Relaxed structures: Sc2ZnSnO6

In Sc2ZnSnO6, every Sn atom was replaced by Si or Hf. Each began in the structure of Sc2ZnSnO6, and the atoms and the lattice relaxed within its symmetry.

Sc2ZnSnO6 (R3), relaxed in LDA+U (our DFT code):
{"group": "R3", "cell": {"a": 5.248, "c": 14.074}, "sites": [["O", "9b", 0.0038, 0.3061, 0.617], ["O", "9b", 0.0381, 0.6696, 0.7818], ["Sc", "3a", 0, 0, 0.2218], ["Sc", "3a", 0, 0, 0.7201], ["Sn", "3a", 0, 0, 0.0128], ["Zn", "3a", 0, 0, 0.5027]]}

Sc2ZnSnO6 (R3), relaxed in r2SCAN+D3(BJ) (our DFT code):
{"group": "R3", "cell": {"a": 5.291, "c": 14.208}, "sites": [["O", "9b", 0.0062, 0.3094, 0.6173], ["O", "9b", 0.0376, 0.6685, 0.7816], ["Sc", "3a", 0, 0, 0.2223], ["Sc", "3a", 0, 0, 0.7196], ["Sn", "3a", 0, 0, 0.0136], ["Zn", "3a", 0, 0, 0.5014]]}

Sc2ZnSiO6 (R3), relaxed in PBEsol (VASP) (doubtful: two programs disagree under PBEsol):
{"group": "R3", "cell": {"a": 5.118, "c": 14.232}, "sites": [["O", "9b", 0.0116, 0.7274, 0.8869], ["O", "9b", 0.0348, 0.3677, 0.7008], ["Sc", "3a", 0, 0, 0.2926], ["Sc", "3a", 0, 0, 0.7725], ["Si", "3a", 0, 0, 0.9732], ["Zn", "3a", 0, 0, 0.5448]]}

Sc2ZnSiO6 (R3), relaxed in LDA+U (our DFT code):
{"group": "R3", "cell": {"a": 5.058, "c": 13.329}, "sites": [["O", "9b", 0.0168, 0.386, 0.7139], ["O", "9b", 0.0625, 0.6798, 0.5587], ["Sc", "3a", 0, 0, 0.2786], ["Sc", "3a", 0, 0, 0.7701], ["Si", "3a", 0, 0, 0.9805], ["Zn", "3a", 0, 0, 0.4991]]}

Sc2ZnSiO6 (R3), relaxed in r2SCAN+D3(BJ) (our DFT code):
{"group": "R3", "cell": {"a": 5.097, "c": 13.46}, "sites": [["O", "9b", 0.0189, 0.3872, 0.7133], ["O", "9b", 0.0628, 0.6805, 0.5586], ["Sc", "3a", 0, 0, 0.2791], ["Sc", "3a", 0, 0, 0.7703], ["Si", "3a", 0, 0, 0.9804], ["Zn", "3a", 0, 0, 0.5007]]}

Sc2ZnSiO6 (R3), relaxed in HSE06 (VASP):
{"group": "R3", "cell": {"a": 5.12, "c": 14.36}, "sites": [["O", "9b", 0.0048, 0.3003, 0.9679], ["O", "9b", 0.0622, 0.6796, 0.7796], ["Sc", "3a", 0, 0, 0.2264], ["Sc", "3a", 0, 0, 0.7074], ["Si", "3a", 0, 0, 0.0276], ["Zn", "3a", 0, 0, 0.4498]]}

Sc2ZnHfO6 (R3), relaxed in PBEsol (VASP) (doubtful: two programs disagree under PBEsol):
{"group": "R3", "cell": {"a": 5.306, "c": 14.204}, "sites": [["Hf", "3a", 0, 0, 0.0112], ["O", "9b", 0.0041, 0.3085, 0.6183], ["O", "9b", 0.0401, 0.67, 0.7815], ["Sc", "3a", 0, 0, 0.2216], ["Sc", "3a", 0, 0, 0.7203], ["Zn", "3a", 0, 0, 0.5014]]}

Sc2ZnHfO6 (R3), relaxed in LDA+U (our DFT code):
{"group": "R3", "cell": {"a": 5.255, "c": 14.047}, "sites": [["Hf", "3a", 0, 0, 0.9899], ["O", "9b", 0.0034, 0.7062, 0.8849], ["O", "9b", 0.0297, 0.3612, 0.0487], ["Sc", "3a", 0, 0, 0.2793], ["Sc", "3a", 0, 0, 0.779], ["Zn", "3a", 0, 0, 0.4971]]}

Sc2ZnHfO6 (R3), relaxed in r2SCAN+D3(BJ) (our DFT code):
{"group": "R3", "cell": {"a": 5.306, "c": 14.211}, "sites": [["Hf", "3a", 0, 0, 0.9895], ["O", "9b", 0.003, 0.7053, 0.8848], ["O", "9b", 0.0287, 0.3591, 0.0485], ["Sc", "3a", 0, 0, 0.2796], ["Sc", "3a", 0, 0, 0.7788], ["Zn", "3a", 0, 0, 0.4986]]}

Sc2ZnHfO6 (R3), relaxed in HSE06 (VASP):
{"group": "R3", "cell": {"a": 5.321, "c": 14.29}, "sites": [["Hf", "3a", 0, 0, 0.0117], ["O", "9b", 0.0047, 0.3106, 0.619], ["O", "9b", 0.0413, 0.6711, 0.7815], ["Sc", "3a", 0, 0, 0.2213], ["Sc", "3a", 0, 0, 0.7193], ["Zn", "3a", 0, 0, 0.5]]}
